Orthorhombic Al4B4P5N3 from first principles

This crystal was built from AlBN2 (Imm2; itself made from BN by substitution) by replacing 62.5% of the N by P in an ordered pattern.

The DFT code relaxed the cell in PBE+D3(BJ), with the DFT code's soft PAW datasets, plane waves to 420 eV, Gaussian smearing of 0.1 eV.

Computing times, on virtual CPUs of a shared Intel Xeon (Granite Rapids) server
Method | k-points | One run
PBE+D3(BJ) | 10×10×10 | 3.1 min on 4 CPUs
r2SCAN | 10×10×10 | 6.9 min on 2 CPUs
One run is the wall time to compute the 16-atom cell from scratch, at fixed geometry with those k-points, plus any analysis of its bands, orbitals and charges, which differs between methods.

An atom moved by 0.8 Å as the cell relaxed, so its bonds may not be those that it was built with. A machine-learned potential finds that this structure, once disturbed, distorts and gains at least 15 meV per atom. The density of states is a broadened average over interpolated bands, and can be 20% or more from the value at the Fermi level itself. The formation energy's elemental references include orthorhombic P.

Property | PBE+D3(BJ)
Formation energy (eV/atom) | −0.278
Volume per atom (Å³) | 14.01
Density of states within 0.4 eV of E_F (states/eV per atom) | 0.11

It has no band gap in PBE+D3(BJ).

The crystal is orthorhombic (Imm2). Its primitive cell in extended XYZ format, in Å:
16
Lattice="0 3.0681 0 0 0 -5.0011 -14.6056 -1.534 -2.5005" pbc="T T T"
B -3.683 1.534 -2.722
B 0 0 -4.342
B 0 1.534 -2.248
B -10.923 0 -5.222
N -4.473 1.534 -1.49
N -10.133 0 -3.99
N 0 1.534 -3.7
P -8.199 0 -1.745
P -2.991 0 -3.585
P -6.407 1.534 -4.246
P 0 0 -1.223
P -11.614 1.534 -6.086
Al -8.233 0 -4.382
Al -4.5 0 -5.324
Al -6.373 1.534 -1.882
Al -10.106 1.534 -2.824